Computed properties of SbNbTe4 (P2/m)

This crystal was derived from SbVTe4 (P2/m; itself made from PtTe2 by substitution) by replacing V by Nb.

How was it computed?
Structure relaxed by PBE+D3(BJ) in the program VASP.

Computing times, on virtual CPUs of a shared server
Method | k-points | One run
PBE+D3(BJ) (VASP) | 6×9×5 | 3.4 min on 1 CPU
One run is the wall time to compute the 6-atom cell from scratch, at fixed geometry with those k-points, plus any analysis of its bands, orbitals and charges, which differs between methods.

The density of states is a broadened average over interpolated bands, and can be 20% or more from the value at the Fermi level itself.

Where are the atoms?
{"space_group": "P2/m (No. 10)", "abc_angstrom": [6.179, 3.813, 7.395], "angles": [90, 93.12, 90], "sites": [["Nb", "1a", 0, 0, 0], ["Sb", "1f", 0, 0.5, 0.5], ["Te", "2n", 0.7277, 0.5, 0.1528], ["Te", "2m", 0.2797, 0, 0.3059]]}

What does the calculation predict?
Formation energy (eV/atom): PBE+D3(BJ) gives −0.181
Volume per atom (Å³): PBE+D3(BJ) gives 29.00
Density of states at E_F (states/eV per atom): PBE+D3(BJ) gives 0.45

It has no band gap in PBE+D3(BJ), and the states at the Fermi level are mainly Nb d and Te p.